Crystal record: TaPt2Cu (I4/mmm)

TaPt2Cu was built from TiPt2Cu (I4/mmm) by replacing Ti by Ta.

The geometry is from r2SCAN (our DFT code, 500 eV cutoff) under symmetry constraints. Values from the hybrid HSE06 (our DFT code) follow a separate relaxation.

Computing times, on virtual CPUs of a shared AMD EPYC server
Method | k-points | One run
r2SCAN (our DFT code) | 14×14×14 | 53 s on 1 CPU
TM (VASP) | 14×14×14 | not given
r2SCAN+SOC (our DFT code) | 14×14×14 | 76 s on 2 CPUs
HISS (our DFT code) | 11×11×11 | 50 s on 8 CPUs
HSE06 (our DFT code) | 11×11×11 | 45 s on 8 CPUs
One run is the wall time to compute the 4-atom cell from scratch, at fixed geometry with those k-points, plus any analysis of its bands, orbitals and charges, which differs between methods.

The plasma energy is the unscreened one, from the bands' slopes on the Fermi surface, which was sampled on a fine grid of its own, and not on the k-mesh. It is not the plasmon's energy, which is shifted by transitions between bands. Among metals that have been measured, Drude fits to optical data mostly come within 10% of such values for simple and noble metals. They are up to about 40% lower for transition metals and their compounds, and lower still for strongly correlated ones. The mean over directions is a root mean square. Spin-orbit coupling can matter with Pt and Ta: in tests on metals with 5d elements, it lowered the plasma energy by 5% typically and 17% at most. The resistivity is only the part that phonons cause in a perfect, ordered crystal, by the Boltzmann equation with harmonic phonons and no thermal expansion. In tests, half of 74 compounds measured 1.1 to 2 times r2SCAN's value, or 1.2 to 2.1 times PBEsol's, in part from their defects. A quarter measured more, carbides often several times as much, and a few about a third less than was computed. Spin-orbit coupling is left out, and can matter with Pt or Ta: in tests with Ta, W, Re, Ir and Pt, leaving it out put the resistivity 4 to 36% low. The mean over directions is the inverse of the mean conductivity, and is near a polycrystal's value. HSE06 tends to make a metal's bands too wide and its moments too large, so a GGA is often nearer to measurement.

Method | Formation energy (eV/atom) | Volume per atom (Å³) | Resistivity from phonons at 300 K (mean over directions), in μΩ cm | Drude plasma energy (mean over directions), in eV
r2SCAN | −0.618 | 14.77 | 29.02 | 2.73
HSE06 | −0.707 | 14.74 | n/a | n/a

It has no band gap in r2SCAN, and the states at the Fermi level are mainly Ta d and Pt d. It has none in HISS or HSE06 either.

At 0 K, r2SCAN finds no imaginary vibration in a supercell of 500 atoms.

data_TaPt2Cu
_symmetry_space_group_name_H-M 'I4/mmm'
_symmetry_Int_Tables_number 139
_cell_length_a 3.915
_cell_length_b 3.915
_cell_length_c 7.708
_cell_angle_alpha 90
_cell_angle_beta 90
_cell_angle_gamma 90
loop_
_atom_site_label
_atom_site_fract_x
_atom_site_fract_y
_atom_site_fract_z
Ta1 0 0 0
Cu1 0 0 0.5
Pt1 0 0.5 0.25